Monoclinic Sn5Te6 from first principles

The starting structure is a calculated one from the Alexandria database (agm003292784).

How was it computed?
We optimised the atoms and lattice with plane-wave r2SCAN in our DFT code, keeping the symmetry. We then ran LDA (VASP) on the result. For comparison we relaxed it with PBEsol (our DFT code) and the machine-learned potential MACE-MPA-0.

Computing times, on virtual CPUs of a shared AMD EPYC server
Method | k-points | One run
r2SCAN (our DFT code) | 5×5×4 | 2.1 min on 1 CPU
r2SCAN (VASP) | 5×5×4 | not given
PBEsol (our DFT code) | 5×5×4 | 90 s on 1 CPU
LDA (VASP) | 5×5×4 | not given
v2-sregTM (VASP) | 5×5×4 | not given
r2SCAN+D3(BJ)-ATM (our DFT code) | 5×5×4 | 75 s on 2 CPUs
HSE06 (our DFT code) | 5×5×4 | 72 s on 8 CPUs
HSEsol (our DFT code) | 5×5×4 | 80 s on 8 CPUs
MACE-MPA-0 | n/a | under 1 s on 1 CPU
One run is the wall time to compute the 11-atom cell from scratch, at fixed geometry with those k-points, plus any analysis of its bands, orbitals and charges, which differs between methods.

The density of states is a broadened average over interpolated bands, and can be 20% or more from the value at the Fermi level itself.

Where are the atoms?
Monoclinic, C2/m (No. 12), with a = 7.592 Å, b = 13.221 Å, c = 7.664 Å, β = 109.4°
Sn 2a (0, 0, 0), 4g (0, 0.3257, 0), 4h (0, 0.1613, 1/2)
Te 4i (0.248, 0, 0.749), 8j (0.251, 0.1664, 0.251)

What does the calculation predict?
Property | r2SCAN | PBEsol | MACE-MPA-0 | LDA
Formation energy (eV/atom) | −0.235 | −0.242 | −0.276 | n/a
Volume per atom (Å³) | 32.97 | 31.61 | 33.30 | n/a
Bulk modulus (GPa) | n/a | 35 | 26 | n/a
Density of states within 0.4 eV of E_F (states/eV per atom) | 0.47 | 0.49 | n/a | 0.51
Shear modulus (GPa) | n/a | 15 | 16 | n/a
Debye temperature from elasticity (K) | n/a | 162 | 164 | n/a
Highest phonon at Γ (cm⁻¹) | n/a | 140 | 125 | n/a

It has no band gap in r2SCAN, and the states at the Fermi level are mainly Te p and Sn s. It has none in HSE06 or HSEsol either.

What is known of its stability?
At 0 K, PBEsol finds no imaginary vibration at the zone centre.